Ba2NiGe (R3m)

This crystal was modelled from Ba2PdGe (R3m) by replacing Pd by Ni.

Method
The geometry is from r2SCAN (500 eV cutoff) under symmetry constraints. Values from the hybrid HSE06 follow a separate relaxation.

Computing times, on virtual CPUs of a shared AMD EPYC server
Method | k-points | One run
r2SCAN | 10×10×10 | 2 min on 1 CPU
r2SCAN+rVV10 | 10×10×10 | 95 s on 1 CPU
HSE06 | 10×10×10 | 82 s on 16 CPUs
HSE12 | 10×10×10 | 86 s on 16 CPUs
PBEsol+DMFT (w2dynamics) | 10×10×10 | not given
One run is the wall time to compute the 4-atom cell from scratch, at fixed geometry with those k-points, plus any analysis of its bands, orbitals and charges, which differs between methods. DMFT's k-points and times are for primitive cells, which can have fewer atoms, and one run covers its bands and all the iterations of its loop.

The properties listed below are for a state with no moment on Ni. The plasma energy is the unscreened one, from the bands' slopes on the Fermi surface, which was sampled on a fine grid of its own, and not on the k-mesh. It is not the plasmon's energy, which is shifted by transitions between bands. Among metals that have been measured, Drude fits to optical data mostly come within 10% of such values for simple and noble metals. They are up to about 40% lower for transition metals and their compounds, and lower still for strongly correlated ones. The mean over directions is a root mean square, and can be far from the value in any one direction: here the values in the basal plane and along c differ by a factor of up to 1.7. The resistivity is only the part that phonons cause in a perfect, ordered crystal, by the Boltzmann equation with harmonic phonons and no thermal expansion. In tests, half of 74 compounds measured 1.1 to 2 times r2SCAN's value, or 1.2 to 2.1 times PBEsol's, in part from their defects. A quarter measured more, carbides often several times as much, and a few about a third less than was computed. The mean over directions is the inverse of the mean conductivity, and is near a polycrystal's value. HSE06 tends to make a metal's bands too wide and its moments too large, so a GGA is often nearer to measurement.

Properties
Property | Method and value
Formation energy (eV/atom) | r2SCAN gives −0.395, HSE06 gives −0.390
Volume per atom (Å³) | r2SCAN gives 36.35, HSE06 gives 37.06
Resistivity from phonons at 300 K (mean over directions), in μΩ cm | r2SCAN gives 55.9
Drude plasma energy (mean over directions), in eV | r2SCAN gives 2.36

It has no band gap in r2SCAN. It has none in HSE06 or HSE12 either. Dynamical mean-field theory (PBEsol+DMFT in w2dynamics; U = 8.5 eV and J = 0.93 eV on Ni d) describes the paramagnet at 600 K. Such results depend on U and J. The paramagnet is a Fermi liquid. It has a mass enhancement of 1.1 and no large unscreened d moment.

Stability
At 0 K, r2SCAN finds no imaginary vibration in a supercell of 108 atoms, though the machine-learned potential PET-OMat-S finds almost no stiffness against one strain.

Structure
The crystal is trigonal (R3m). Its primitive cell in extended XYZ format, in Å:
4
Lattice="2.1651 3.7501 0 -2.1651 3.7501 0 0 -2.5001 8.9545" pbc="T T T"
Ge 0 0 6.799
Ni 0 2.5 6.801
Ba 0 5 8.924
Ba 0 5 4.676